Relaxed structures: TiPtSn

Biaxial strain was applied to TiPtSn in the (001) plane. Positive strain is tensile. The atoms and the rest of the lattice relaxed, so that the only stress is the imposed one.

TiPtSn (F-43m), -3% biaxial strain in the (001) plane, relaxed in PBEsol (VASP):
{"group": "I-4m2", "cell": {"a": 4.221, "c": 6.373}, "sites": [["Pt", "2d", 0, 0.5, 0.75], ["Sn", "2b", 0, 0, 0.5], ["Ti", "2a", 0, 0, 0]]}

TiPtSn (F-43m), -1.5% biaxial strain in the (001) plane, relaxed in PBEsol (VASP):
{"group": "I-4m2", "cell": {"a": 4.287, "c": 6.26}, "sites": [["Pt", "2d", 0, 0.5, 0.75], ["Sn", "2b", 0, 0, 0.5], ["Ti", "2a", 0, 0, 0]]}

TiPtSn (F-43m), +1.5% biaxial strain in the (001) plane, relaxed in PBEsol (VASP):
{"group": "I-4m2", "cell": {"a": 4.417, "c": 6.058}, "sites": [["Pt", "2d", 0, 0.5, 0.75], ["Sn", "2b", 0, 0, 0.5], ["Ti", "2a", 0, 0, 0]]}

TiPtSn (F-43m), +3% biaxial strain in the (001) plane, relaxed in PBEsol (VASP):
{"group": "I-4m2", "cell": {"a": 4.482, "c": 5.969}, "sites": [["Pt", "2d", 0, 0.5, 0.75], ["Sn", "2b", 0, 0, 0.5], ["Ti", "2a", 0, 0, 0]]}

TiPtSn (F-43m), +3% biaxial strain in the (001) plane, other dimensions held, relaxed in PBEsol (VASP):
{"group": "I-4m2", "cell": {"a": 4.482, "c": 6.154}, "sites": [["Pt", "2d", 0, 0.5, 0.75], ["Sn", "2b", 0, 0, 0.5], ["Ti", "2a", 0, 0, 0]]}
